Crystal record: TiAlCoCu2 (Cmcm)

TiAlCoCu2 was modelled from Ti2CoCu2 (I4/mmm) by replacing 50% of the Ti by Al in an ordered pattern.

We optimised the atoms and lattice with plane-wave r2SCAN in VASP, keeping the symmetry. For comparison we relaxed it with PBEsol (VASP) and the machine-learned potential MACE-MPA-0.

Computing times, on virtual CPUs of a shared Intel Xeon server
Method | k-points | One run
r2SCAN (VASP) | 7×7×7 | not given
r2SCAN (GPAW) | 7×7×7 | 12 min on 8 CPUs
PBEsol (VASP) | 7×7×7 | not given
TM (VASP) | 7×7×7 | not given
MACE-MPA-0 | n/a | under 1 s on 1 CPU
PBEsol+DMFT (w2dynamics) | 8×8×8 | not given
One run is the wall time to compute the 10-atom cell from scratch, at fixed geometry with those k-points, plus any analysis of its bands, orbitals and charges, which differs between methods. DMFT's k-points and times are for primitive cells, which can have fewer atoms, and one run covers its bands and all the iterations of its loop.

r2SCAN tends to overstate a metal's moments. Bulk TiAlCoCu2 was computed with parallel spins. At its relaxed geometry under PBEsol, one antiparallel start ends about 15 meV per magnetic atom higher, and no other order was tried. That test may not hold for r2SCAN, which finds much larger moments.

Formation energy (eV/atom): r2SCAN gives −0.398, PBEsol gives −0.384, MACE-MPA-0 gives −0.386
Spin moment per atom (μB): r2SCAN gives 0.17, PBEsol gives 0.14
Volume per atom (Å³): r2SCAN gives 12.55, PBEsol gives 12.30, MACE-MPA-0 gives 12.83
Bulk modulus (GPa): MACE-MPA-0 gives 154

It has no band gap in r2SCAN, and the states at the Fermi level are mainly Ti d and Co d. The force field EAM disagrees on the volume per atom, giving 13.77 Å³. Dynamical mean-field theory (PBEsol+DMFT in w2dynamics; U = 7.3 eV and J = 0.88 eV on Co d; U = 3.7 eV and J = 0.57 eV on Ti d) describes the paramagnet at 600 K. Such results depend on U and J. The paramagnet is a Fermi liquid. It has a mass enhancement of 1.7 and no large unscreened d moment.

At 0 K, MACE-MPA-0 finds no imaginary vibration in a supercell of 40 atoms. Its r2SCAN energy of mixing from Ti2CoCu2 and Al2CoCu2 in the I4/mmm structure is −137 meV/atom.

The crystal is orthorhombic (Cmcm). Its primitive cell in POSCAR format:
TiAlCoCu2
1.0
-2.9989 2.9989 0
-2.9973 -2.9973 0
1.4987 1.4987 6.9786
Al Ti Co Cu
2 2 2 4
Direct
0 0.3979 0.7959
0.5 0.1021 0.2041
0.5 0.9014 0.8028
0 0.5986 0.1972
0 0.9995 0.999
0.5 0.5005 0.001
0 0.2044 0.4088
0.5 0.7026 0.4052
0.5 0.2956 0.5912
0 0.7974 0.5948